Computed properties of BaCuBiAs (P4/nmm)

The starting structure is a calculated one from the Alexandria database (agm005215745).

Structure relaxed by PBEsol in our DFT code. Also run on that structure: the hybrid HSE06 (our DFT code). Relaxed separately: the machine-learned potential SevenNet-0.

Computing times, on virtual CPUs of a shared AMD EPYC server
Method | k-points | One run
PBEsol (our DFT code) | 9×9×4 | 61 s on 1 CPU
r2SCAN (GPAW) | 9×9×4 | not given
HSE06 (our DFT code) | 9×9×4 | 59 s on 12 CPUs
SevenNet-0 | n/a | under 1 s on 1 CPU
One run is the wall time to compute the 8-atom cell from scratch, at fixed geometry with those k-points, plus any analysis of its bands, orbitals and charges, which differs between methods.

PBEsol: This metal's shear constants change too much with the k-mesh or smearing to give. HSE06 tends to make a metal's bands too wide and its moments too large, so a GGA is often nearer to measurement. The density of states is a broadened average over interpolated bands, and can be 20% or more from the value at the Fermi level itself.

Tetragonal, P4/nmm (No. 129, origin choice 1), with a = 4.360 Å, c = 11.217 Å
Cu 2a (0, 0, 0)
As 2c (0, 1/2, 0.1074)
Ba 2c (1/2, 0, 0.2259)
Bi 2b (0, 0, 1/2)

Property | Method and value
Formation energy (eV/atom) | PBEsol gives −0.564, SevenNet-0 gives −0.590
Volume per atom (Å³) | PBEsol gives 26.66, SevenNet-0 gives 28.31
Bulk modulus (GPa) | SevenNet-0 gives 31
Density of states at E_F (states/eV per atom) | PBEsol gives 0.54, HSE06 gives 0.41

It has no band gap in PBEsol. It has none in HSE06 either.

At 0 K, SevenNet-0 finds a vibration that is very soft or unstable.